Orthorhombic YCr2B6 from first principles

This crystal was modelled from ThCr2B6 (Immm) by replacing Th by Y.

Structure relaxed by r2SCAN in our DFT code. Relaxed separately: PBEsol (our DFT code) and the machine-learned potential SevenNet-l3i5.

Computing times, on virtual CPUs of a shared Intel Xeon (Granite Rapids) server
Method | k-points | One run
r2SCAN (our DFT code) | 11×11×11 | 3.6 min on 2 CPUs
r2SCAN (VASP) | 11×11×11 | not given
PBEsol (our DFT code) | 11×11×11 | 1.7 min on 1 CPU
MS2 (VASP) | 11×11×11 | not given
SevenNet-l3i5 | n/a | 1.1 s on 1 CPU
One run is the wall time to compute the 9-atom cell from scratch, at fixed geometry with those k-points, plus any analysis of its bands, orbitals and charges, which differs between methods.

The properties listed below are for a state with no moment on Cr. The density of states is a broadened average over interpolated bands, and can be 20% or more from the value at the Fermi level itself.

The crystal is orthorhombic (Immm). Its primitive cell in extended XYZ format, in Å:
9
Lattice="4.1335 3.2288 1.5322 4.1335 -3.2288 -1.5322 -4.1335 3.2288 -1.5322" pbc="T T T"
B 2.51 1.537 0
B 1.623 1.692 -1.532
B 5.757 1.537 0
B 0 2.314 -1.532
B 4.133 0.915 0
B -1.623 1.692 -1.532
Cr 1.273 3.229 0
Cr 2.861 0 -1.532
Y 0 0 0

Formation energy (eV/atom): r2SCAN gives −0.551, PBEsol gives −0.622, SevenNet-l3i5 gives −0.587
Volume per atom (Å³): r2SCAN gives 9.09, PBEsol gives 8.96, SevenNet-l3i5 gives 9.20
Bulk modulus (GPa): SevenNet-l3i5 gives 225
Density of states at E_F (states/eV per atom): r2SCAN gives 0.41, PBEsol gives 0.42
Highest phonon at Γ (cm⁻¹): PBEsol gives 928, SevenNet-l3i5 gives 975

It has no band gap in r2SCAN, and the states at the Fermi level are mainly Cr d.

At 0 K, PBEsol finds no imaginary vibration at the zone centre.